Tetragonal Cu4SnSb from first principles

Cu4SnSb was modelled from Ag4SnSb (P4/mmm) by replacing Ag by Cu.

The geometry is from r2SCAN (our DFT code, 500 eV cutoff) under symmetry constraints. Single-point runs followed with the hybrid HISS+SOC (our DFT code). Values from the hybrid HSE06 (our DFT code) and PBEsol (our DFT code) follow a separate relaxation.

Computing times, on virtual CPUs of a shared AMD EPYC server
Method | k-points | One run
r2SCAN (our DFT code) | 10×10×5 | 49 s on 1 CPU
r2SCAN (VASP) | 10×10×5 | not given
PBEsol (our DFT code) | 10×10×5 | 28 s on 1 CPU
MS-PBEl (VASP) | 10×10×5 | not given
r2SCAN+SOC (our DFT code) | 10×10×5 | 55 s on 2 CPUs
HISS+SOC (our DFT code) | 8×8×4 | 4.2 min on 12 CPUs
HSE06 (our DFT code) | 8×8×4 | 40 s on 4 CPUs
One run is the wall time to compute the 6-atom cell from scratch, at fixed geometry with those k-points, plus any analysis of its bands, orbitals and charges, which differs between methods.

A machine-learned potential finds that this structure, once disturbed, distorts and gains at least 13 meV per atom. HSE06 tends to make a metal's bands too wide and its moments too large, so a GGA is often nearer to measurement. HISS+SOC tends to make a metal's bands too wide and its moments too large, so a GGA is often nearer to measurement. HISS is a doubly range-separated hybrid on PBE, with exact exchange only at middle range. The density of states is a broadened average over interpolated bands, and can be 20% or more from the value at the Fermi level itself.

Property | r2SCAN | HSE06 | PBEsol | HISS+SOC
Formation energy (eV/atom) | 0.162 | 0.051 | 0.109 | n/a
Volume per atom (Å³) | 15.95 | 16.26 | 15.56 | n/a
Density of states at E_F (states/eV per atom) | 0.33 | 0.24 | 0.33 | 0.23
Highest phonon at Γ (cm⁻¹) | n/a | n/a | 209 | n/a

It has no band gap in r2SCAN. It has none in HISS+SOC or HSE06 either.

At 0 K, PBEsol finds it unstable against strain. In r2SCAN it is unstable against its elements.

{"space_group": "P4/mmm (No. 123)", "abc_angstrom": [3.524, 3.524, 7.709], "angles": [90, 90, 90], "sites": [["Cu", "2g", 0, 0, 0.3343], ["Cu", "2h", 0.5, 0.5, 0.1657], ["Sn", "1a", 0, 0, 0], ["Sb", "1d", 0.5, 0.5, 0.5]]}